Relaxed structures: InAl3O6

One point defect at a time was put into InAl3O6: Al vacancy (site 1 of 3); Al vacancy (site 2 of 3). The perfect cell has 40 atoms. Its lattice was held, and the atoms relaxed.

A neutral Al vacancy (site 1 of 3) in InAl3O6 (R3), 40-atom cell, spin-polarized, relaxed in PBE (VASP):
{"group": "R3", "cell": {"a": 10.01, "c": 13.462}, "sites": [["Al", "3a", 0, 0, 0.1538], ["Al", "3a", 0, 0, 0.8524], ["Al", "9b", 0.1656, 0.8256, 0.1811], ["Al", "9b", 0.1672, 0.335, 0.6881], ["Al", "9b", 0.1681, 0.3406, 0.4838], ["In", "3a", 0, 0, 0.6368], ["In", "9b", 0.1752, 0.3533, 0.9696], ["O", "9b", 0.0004, 0.8262, 0.0872], ["O", "9b", 0.0008, 0.3389, 0.7526], ["O", "9b", 0.0082, 0.8469, 0.758], ["O", "9b", 0.0128, 0.2, 0.5801], ["O", "9b", 0.0149, 0.7017, 0.5872], ["O", "9b", 0.0292, 0.1641, 0.2359], ["O", "9b", 0.1493, 0.6733, 0.0938], ["O", "9b", 0.1788, 0.0282, 0.9165]]}

A neutral Al vacancy (site 2 of 3) in InAl3O6 (R3), 40-atom cell, spin-polarized, relaxed in PBE (VASP):
{"group": "R3", "cell": {"a": 10.01, "c": 13.462}, "sites": [["Al", "3a", 0, 0, 0.3439], ["Al", "3a", 0, 0, 0.8474], ["Al", "9b", 0.0037, 0.5019, 0.3547], ["Al", "9b", 0.0046, 0.501, 0.8462], ["Al", "9b", 0.1664, 0.3335, 0.4826], ["In", "3a", 0, 0, 0.631], ["In", "9b", 0.0004, 0.5016, 0.6291], ["O", "9b", 0.0009, 0.3243, 0.0918], ["O", "9b", 0.003, 0.8449, 0.7561], ["O", "9b", 0.0107, 0.8022, 0.0865], ["O", "9b", 0.0116, 0.203, 0.5821], ["O", "9b", 0.0119, 0.7055, 0.5808], ["O", "9b", 0.0309, 0.1642, 0.2582], ["O", "9b", 0.1661, 0.1577, 0.4237], ["O", "9b", 0.1783, 0.0375, 0.9176]]}
